Relaxed structures: MgZn4S3Se2

The amount of Cl in MgZn4S3Se2 was varied, by putting it in place of one S atom (next to 1 Mg and 3 Zn) in cells of 30 and 20 atoms. In each cell the atoms and the lattice relaxed.

Cl substituting for S (next to 1 Mg and 3 Zn) in MgZn4S3Se2 (R3m), 11.1% Cl, relaxed in PBE (VASP):
30
Lattice="6.0268 -3.4796 0.0006 0 6.9593 -0.0003 -2.0077 1.1591 16.2775" pbc="T T T"
Zn 4.019 0.001 0.075
Zn 2.008 3.48 0.082
Zn 0 6.958 0.074
S 4.021 0 2.454
S 2.009 3.48 2.459
S 0.002 6.956 2.453
Mg 4.021 -2.32 3.238
Mg 2.011 1.158 3.238
Mg 0.001 4.639 3.212
S 4.02 -2.32 5.731
S 2.01 1.159 5.73
Cl 0.001 4.639 5.69
Zn 2.236 -1.031 6.606
Zn 0.002 2.059 6.606
Zn 3.793 2.45 6.606
S 2.016 -1.156 8.93
S 0 2.312 8.929
S 4.011 2.324 8.93
Zn -0.001 4.64 9.62
Zn 4.017 -2.319 9.674
Zn 2.008 1.16 9.673
Se 0 4.64 12.121
Se 4.018 -2.32 12.159
Se 2.009 1.16 12.158
Zn 4.024 0.004 13.004
Zn 2.002 3.484 13.004
Zn 0 6.952 13.003
Se 4.022 0 15.501
Se 2.007 3.481 15.501
Se 0.002 6.956 15.5

Cl substituting for S (next to 1 Mg and 3 Zn) in MgZn4S3Se2 (R3m), 16.7% Cl, relaxed in PBE (VASP):
20
Lattice="-1.9922 3.4506 0 1.9922 3.4506 0 0 -2.3004 -33.3099" pbc="T T T"
S 0 4.601 -31.134
Mg 0 2.3 -30.331
Cl 0 2.3 -27.928
Zn 0 0 -26.275
S 0 0 -23.81
Zn 0 2.3 -23.086
Se 0 2.3 -20.594
Zn 0 4.601 -19.724
Se 0 4.601 -17.238
Zn 0 2.3 -16.364
S 0 2.3 -14.004
Mg 0 0 -13.191
S 0 0 -10.716
Zn 0 4.601 -9.984
S 0 4.601 -7.614
Zn 0 0 -6.909
Se 0 0 -4.417
Zn 0 2.3 -3.549
Se 0 2.3 -1.061
Zn 0 0 -0.186
